Relaxed structures: Nb2AuC

In Nb2AuC, every Au atom was replaced by Cu, Pd or Ag. Each began in the structure of Nb2AuC, and the atoms and the lattice relaxed within its symmetry.

Nb2AuC (R-3m), relaxed in GAM (VASP):
{"group": "R-3m", "cell": {"a": 3.129, "c": 21.331}, "sites": [["Au", "3a", 0, 0, 0], ["C", "3b", 0, 0, 0.5], ["Nb", "6c", 0, 0, 0.2218]]}

Nb2AuC (R-3m), relaxed in optB88-vdW (VASP):
{"group": "R-3m", "cell": {"a": 3.176, "c": 20.819}, "sites": [["Au", "3a", 0, 0, 0], ["C", "3b", 0, 0, 0.5], ["Nb", "6c", 0, 0, 0.2236]]}

Nb2CuC (R-3m), relaxed in PBEsol (our DFT code):
{"group": "R-3m", "cell": {"a": 3.11, "c": 19.487}, "sites": [["C", "3b", 0, 0, 0.5], ["Cu", "3a", 0, 0, 0], ["Nb", "6c", 0, 0, 0.2286]]}

Nb2CuC (R-3m), relaxed in optB88-vdW (VASP):
{"group": "R-3m", "cell": {"a": 3.146, "c": 19.63}, "sites": [["C", "3b", 0, 0, 0.5], ["Cu", "3a", 0, 0, 0], ["Nb", "6c", 0, 0, 0.2286]]}

Nb2CuC (R-3m), relaxed in HSE06 (our DFT code):
{"group": "R-3m", "cell": {"a": 3.116, "c": 19.801}, "sites": [["C", "3b", 0, 0, 0.5], ["Cu", "3a", 0, 0, 0], ["Nb", "6c", 0, 0, 0.2272]]}

Nb2PdC (R-3m), relaxed in PBEsol (our DFT code):
{"group": "R-3m", "cell": {"a": 3.076, "c": 20.574}, "sites": [["C", "3b", 0, 0, 0.5], ["Nb", "6c", 0, 0, 0.2257], ["Pd", "3a", 0, 0, 0]]}

Nb2PdC (R-3m), relaxed in optB88-vdW (VASP):
{"group": "R-3m", "cell": {"a": 3.112, "c": 20.724}, "sites": [["C", "3b", 0, 0, 0.5], ["Nb", "6c", 0, 0, 0.2257], ["Pd", "3a", 0, 0, 0]]}

Nb2PdC (R-3m), relaxed in HSE06 (our DFT code):
{"group": "R-3m", "cell": {"a": 3.086, "c": 20.661}, "sites": [["C", "3b", 0, 0, 0.5], ["Nb", "6c", 0, 0, 0.2251], ["Pd", "3a", 0, 0, 0]]}

Nb2AgC (R-3m), relaxed in PBEsol (our DFT code):
{"group": "R-3m", "cell": {"a": 3.113, "c": 21.164}, "sites": [["Ag", "3a", 0, 0, 0], ["C", "3b", 0, 0, 0.5], ["Nb", "6c", 0, 0, 0.2227]]}

Nb2AgC (R-3m), relaxed in GAM (VASP):
{"group": "R-3m", "cell": {"a": 3.114, "c": 21.891}, "sites": [["Ag", "3a", 0, 0, 0], ["C", "3b", 0, 0, 0.5], ["Nb", "6c", 0, 0, 0.2207]]}

Nb2AgC (R-3m), relaxed in optB88-vdW (VASP):
{"group": "R-3m", "cell": {"a": 3.149, "c": 21.36}, "sites": [["Ag", "3a", 0, 0, 0], ["C", "3b", 0, 0, 0.5], ["Nb", "6c", 0, 0, 0.2226]]}

Nb2AgC (R-3m), relaxed in HSE06 (our DFT code):
{"group": "R-3m", "cell": {"a": 3.123, "c": 21.509}, "sites": [["Ag", "3a", 0, 0, 0], ["C", "3b", 0, 0, 0.5], ["Nb", "6c", 0, 0, 0.2213]]}

Nb2AgC (R-3m), relaxed in LDA (SIESTA):
{"group": "R-3m", "cell": {"a": 3.1, "c": 20.986}, "sites": [["Ag", "3a", 0, 0, 0], ["C", "3b", 0, 0, 0.5], ["Nb", "6c", 0, 0, 0.2232]]}

Nb2CuC (R-3m), held on the lattice of Nb2AuC, relaxed in r2SCAN (our DFT code):
{"group": "R-3m", "cell": {"a": 3.164, "c": 20.801}, "sites": [["C", "3b", 0, 0, 0.5], ["Cu", "3a", 0, 0, 0], ["Nb", "6c", 0, 0, 0.2256]]}

Nb2CuC (R-3m), held on the lattice of Nb2AuC, relaxed in PBEsol (our DFT code):
{"group": "R-3m", "cell": {"a": 3.134, "c": 20.695}, "sites": [["C", "3b", 0, 0, 0.5], ["Cu", "3a", 0, 0, 0], ["Nb", "6c", 0, 0, 0.2256]]}

Nb2CuC (R-3m), held on the lattice of Nb2AuC, relaxed in optB88-vdW (VASP):
{"group": "R-3m", "cell": {"a": 3.176, "c": 20.819}, "sites": [["C", "3b", 0, 0, 0.5], ["Cu", "3a", 0, 0, 0], ["Nb", "6c", 0, 0, 0.2255]]}

Nb2CuC (R-3m), held on the lattice of Nb2AuC, relaxed in HSE06 (our DFT code):
{"group": "R-3m", "cell": {"a": 3.139, "c": 20.89}, "sites": [["C", "3b", 0, 0, 0.5], ["Cu", "3a", 0, 0, 0], ["Nb", "6c", 0, 0, 0.2243]]}
